Relaxed structures: In2Ga2Se3Te

In In2Ga2Se3Te, a fraction x of the Se atoms was replaced by S. Every composition used one cell of 8 atoms with 3 of these sites, and the atoms and the lattice relaxed.

In2Ga2Se3Te (Cm), relaxed in SCAN+rVV10 (VASP):
{"group": "Cm", "cell": {"a": 16.714, "b": 3.969, "c": 6.899, "beta": 98.37}, "sites": [["Ga", "2a", 0.3398, 0, 0.435], ["Ga", "2a", 0.4892, 0, 0.4824], ["In", "2a", 0.3313, 0.5, 0.9497], ["In", "2a", 0.4959, 0.5, 0.0138], ["Se", "2a", 0.0703, 0.5, 0.2123], ["Se", "2a", 0.2571, 0, 0.1038], ["Se", "2a", 0.2731, 0.5, 0.5697], ["Te", "2a", 0.0702, 0, 0.6757]]}

In2Ga2Se3Te (Cm), relaxed in LDA (CP2K):
{"group": "Cm", "cell": {"a": 16.364, "b": 3.944, "c": 6.838, "beta": 98.15}, "sites": [["Ga", "2a", 0.3389, 0, 0.4371], ["Ga", "2a", 0.4902, 0, 0.4823], ["In", "2a", 0.3299, 0.5, 0.9504], ["In", "2a", 0.4969, 0.5, 0.0121], ["Se", "2a", 0.073, 0.5, 0.2109], ["Se", "2a", 0.2545, 0, 0.1058], ["Se", "2a", 0.2702, 0.5, 0.5699], ["Te", "2a", 0.0734, 0, 0.6737]]}

In2Ga2Se2STe (Cm), relaxed in r2SCAN+D3(BJ) (our DFT code):
{"group": "Cm", "cell": {"a": 16.664, "b": 3.929, "c": 6.834, "beta": 98.08}, "sites": [["Ga", "2a", 0.3382, 0, 0.4405], ["Ga", "2a", 0.4885, 0, 0.4843], ["In", "2a", 0.3291, 0.5, 0.9444], ["In", "2a", 0.4947, 0.5, 0.0098], ["S", "2a", 0.2801, 0.5, 0.572], ["Se", "2a", 0.0692, 0.5, 0.211], ["Se", "2a", 0.2554, 0, 0.1065], ["Te", "2a", 0.0719, 0, 0.6738]]}

In2Ga2Se2STe (Cm), relaxed in rVV10 (our DFT code):
{"group": "Cm", "cell": {"a": 16.539, "b": 4.022, "c": 6.988, "beta": 98.16}, "sites": [["Ga", "2a", 0.0096, 0.5, 0.5133], ["Ga", "2a", 0.1642, 0.5, 0.5579], ["In", "2a", 0.003, 0, 0.9917], ["In", "2a", 0.1729, 0, 0.0573], ["S", "2a", 0.2243, 0, 0.4281], ["Se", "2a", 0.2482, 0.5, 0.8947], ["Se", "2a", 0.4276, 0, 0.7887], ["Te", "2a", 0.4232, 0.5, 0.326]]}

In2Ga2Se2STe (Cm), relaxed in HSE06+D3(BJ) (our DFT code):
{"group": "Cm", "cell": {"a": 16.21, "b": 3.888, "c": 6.768, "beta": 98.22}, "sites": [["Ga", "2a", 0.3358, 0, 0.4405], ["Ga", "2a", 0.4899, 0, 0.4853], ["In", "2a", 0.3275, 0.5, 0.9434], ["In", "2a", 0.4967, 0.5, 0.0096], ["S", "2a", 0.2758, 0.5, 0.5715], ["Se", "2a", 0.0731, 0.5, 0.2124], ["Se", "2a", 0.2516, 0, 0.1045], ["Te", "2a", 0.0764, 0, 0.675]]}

In2Ga2Se2STe (Cm), relaxed in LDA (CP2K):
{"group": "Cm", "cell": {"a": 16.249, "b": 3.893, "c": 6.767, "beta": 98.12}, "sites": [["Ga", "2a", 0.3368, 0, 0.4414], ["Ga", "2a", 0.4894, 0, 0.4852], ["In", "2a", 0.3281, 0.5, 0.9432], ["In", "2a", 0.496, 0.5, 0.0097], ["S", "2a", 0.2759, 0.5, 0.571], ["Se", "2a", 0.0728, 0.5, 0.2122], ["Se", "2a", 0.252, 0, 0.1054], ["Te", "2a", 0.0757, 0, 0.6743]]}

In2Ga2SeS2Te (Cm), relaxed in rVV10 (our DFT code):
{"group": "Cm", "cell": {"a": 16.417, "b": 3.984, "c": 6.88, "beta": 97.24}, "sites": [["Ga", "2a", 0.0078, 0.5, 0.5203], ["Ga", "2a", 0.163, 0.5, 0.5558], ["In", "2a", 0.0012, 0, 0.9906], ["In", "2a", 0.1722, 0, 0.0508], ["S", "2a", 0.224, 0, 0.4229], ["S", "2a", 0.4347, 0, 0.7965], ["Se", "2a", 0.2502, 0.5, 0.8885], ["Te", "2a", 0.42, 0.5, 0.3322]]}

In2Ga2SeS2Te (Cm), relaxed in HSE06+D3(BJ) (our DFT code):
{"group": "Cm", "cell": {"a": 16.065, "b": 3.859, "c": 6.677, "beta": 97.42}, "sites": [["Ga", "2a", 0.3364, 0, 0.4423], ["Ga", "2a", 0.4915, 0, 0.4788], ["In", "2a", 0.3283, 0.5, 0.9494], ["In", "2a", 0.499, 0.5, 0.0116], ["S", "2a", 0.0669, 0.5, 0.2052], ["S", "2a", 0.2759, 0.5, 0.5762], ["Se", "2a", 0.2495, 0, 0.1095], ["Te", "2a", 0.0794, 0, 0.6693]]}

In2Ga2S3Te (Cm), relaxed in r2SCAN+D3(BJ) (our DFT code):
{"group": "Cm", "cell": {"a": 16.336, "b": 3.863, "c": 6.675, "beta": 97.77}, "sites": [["Ga", "2a", 0.0102, 0.5, 0.5219], ["Ga", "2a", 0.1634, 0.5, 0.5639], ["In", "2a", 0.0035, 0, 0.9867], ["In", "2a", 0.1726, 0, 0.0474], ["S", "2a", 0.2234, 0, 0.4274], ["S", "2a", 0.2412, 0.5, 0.8892], ["S", "2a", 0.4349, 0, 0.7932], ["Te", "2a", 0.4238, 0.5, 0.328]]}

In2Ga2S3Te (Cm), relaxed in rVV10 (our DFT code):
{"group": "Cm", "cell": {"a": 16.254, "b": 3.945, "c": 6.811, "beta": 97.91}, "sites": [["Ga", "2a", 0.3344, 0, 0.4367], ["Ga", "2a", 0.4914, 0, 0.4799], ["In", "2a", 0.3257, 0.5, 0.9516], ["In", "2a", 0.4988, 0.5, 0.0122], ["S", "2a", 0.0676, 0.5, 0.2076], ["S", "2a", 0.2557, 0, 0.1096], ["S", "2a", 0.2726, 0.5, 0.5721], ["Te", "2a", 0.0806, 0, 0.6725]]}

In2Ga2S3Te (Cm), relaxed in SCAN+rVV10 (VASP):
{"group": "Cm", "cell": {"a": 16.33, "b": 3.855, "c": 6.665, "beta": 97.68}, "sites": [["Ga", "2a", 0.3366, 0, 0.4379], ["Ga", "2a", 0.4895, 0, 0.4791], ["In", "2a", 0.3284, 0.5, 0.9531], ["In", "2a", 0.4962, 0.5, 0.0105], ["S", "2a", 0.0644, 0.5, 0.2058], ["S", "2a", 0.2591, 0, 0.1113], ["S", "2a", 0.2757, 0.5, 0.5737], ["Te", "2a", 0.0769, 0, 0.671]]}

In2Ga2S3Te (Cm), relaxed in HSE06+D3(BJ) (our DFT code):
{"group": "Cm", "cell": {"a": 15.92, "b": 3.826, "c": 6.615, "beta": 97.92}, "sites": [["Ga", "2a", 0.0089, 0.5, 0.5219], ["Ga", "2a", 0.1656, 0.5, 0.5646], ["In", "2a", 0.0015, 0, 0.9858], ["In", "2a", 0.1742, 0, 0.0476], ["S", "2a", 0.2269, 0, 0.4276], ["S", "2a", 0.245, 0.5, 0.8914], ["S", "2a", 0.4309, 0, 0.7922], ["Te", "2a", 0.4201, 0.5, 0.3265]]}
